Relaxed structures: In2WO6

Biaxial strain was applied to In2WO6 in the (001) plane. Positive strain is tensile. The atoms and the rest of the lattice relaxed, so that the only stress is the imposed one.

In2WO6 (P42/mnm), relaxed in PBE:
{"group": "P4_2/mnm", "cell": {"a": 4.877, "c": 9.648}, "sites": [["In", "4e", 0, 0, 0.1642], ["O", "4g", 0.2175, 0.7825, 0], ["O", "8j", 0.1876, 0.8124, 0.3511], ["W", "2b", 0, 0, 0.5]]}

In2WO6 (P42/mnm), -2% biaxial strain in the (001) plane, relaxed in PBE:
{"group": "P4_2/mnm", "cell": {"a": 4.78, "c": 9.79}, "sites": [["In", "4e", 0, 0, 0.165], ["O", "4g", 0.2155, 0.7845, 0], ["O", "8j", 0.1879, 0.8121, 0.3509], ["W", "2b", 0, 0, 0.5]]}

In2WO6 (P42/mnm), -1% biaxial strain in the (001) plane, relaxed in PBE:
{"group": "P4_2/mnm", "cell": {"a": 4.828, "c": 9.716}, "sites": [["In", "4e", 0, 0, 0.1646], ["O", "4g", 0.2166, 0.7834, 0], ["O", "8j", 0.1878, 0.8122, 0.351], ["W", "2b", 0, 0, 0.5]]}

In2WO6 (P42/mnm), +1% biaxial strain in the (001) plane, relaxed in PBE:
{"group": "P4_2/mnm", "cell": {"a": 4.926, "c": 9.585}, "sites": [["In", "4e", 0, 0, 0.1639], ["O", "4g", 0.2183, 0.7817, 0], ["O", "8j", 0.1872, 0.8128, 0.3512], ["W", "2b", 0, 0, 0.5]]}

In2WO6 (P42/mnm), +2% biaxial strain in the (001) plane, relaxed in PBE:
{"group": "P4_2/mnm", "cell": {"a": 4.975, "c": 9.528}, "sites": [["In", "4e", 0, 0, 0.1635], ["O", "4g", 0.2189, 0.7811, 0], ["O", "8j", 0.1866, 0.8134, 0.3513], ["W", "2b", 0, 0, 0.5]]}

In2WO6 (P42/mnm), +2% biaxial strain in the (001) plane, other dimensions held, relaxed in PBE:
{"group": "P4_2/mnm", "cell": {"a": 4.975, "c": 9.648}, "sites": [["In", "4e", 0, 0, 0.1635], ["O", "4g", 0.2186, 0.7814, 0], ["O", "8j", 0.1858, 0.8142, 0.3518], ["W", "2b", 0, 0, 0.5]]}
